Relaxed structures: AlAs

The crystal structure of AlAs was changed from zinc blende to wurtzite or rocksalt. The composition was held, and the atoms and the lattice relaxed within each structure's symmetry.

AlAs (F-43m), relaxed in vdW-DF3-opt1 (Quantum ESPRESSO):
{"group": "F-43m", "cell": {"a": 5.69}, "sites": [["Al", "4a", 0, 0, 0], ["As", "4c", 0.25, 0.25, 0.25]]}

AlAs (P63mc), relaxed in vdW-DF3-opt1 (Quantum ESPRESSO):
{"group": "P6_3mc", "cell": {"a": 4.013, "c": 6.604}, "sites": [["Al", "2b", "1/3", "2/3", 0.0002], ["As", "2b", "1/3", "2/3", 0.3743]]}

AlAs (P63mc), relaxed in r2SCAN+D3(BJ) (GPAW):
{"group": "P6_3mc", "cell": {"a": 3.991, "c": 6.566}, "sites": [["Al", "2b", "1/3", "2/3", 0.0001], ["As", "2b", "1/3", "2/3", 0.3744]]}

AlAs (Fm-3m), relaxed in WC (GPAW):
{"group": "Fm-3m", "cell": {"a": 5.261}, "sites": [["Al", "4a", 0, 0, 0], ["As", "4b", 0, 0, 0.5]]}

AlAs (Fm-3m), relaxed in vdW-DF3-opt1 (Quantum ESPRESSO):
{"group": "Fm-3m", "cell": {"a": 5.277}, "sites": [["Al", "4a", 0, 0, 0], ["As", "4b", 0, 0, 0.5]]}

AlAs (Fm-3m), relaxed in r2SCAN+D3(BJ) (GPAW):
{"group": "Fm-3m", "cell": {"a": 5.235}, "sites": [["Al", "4a", 0, 0, 0], ["As", "4b", 0, 0, 0.5]]}
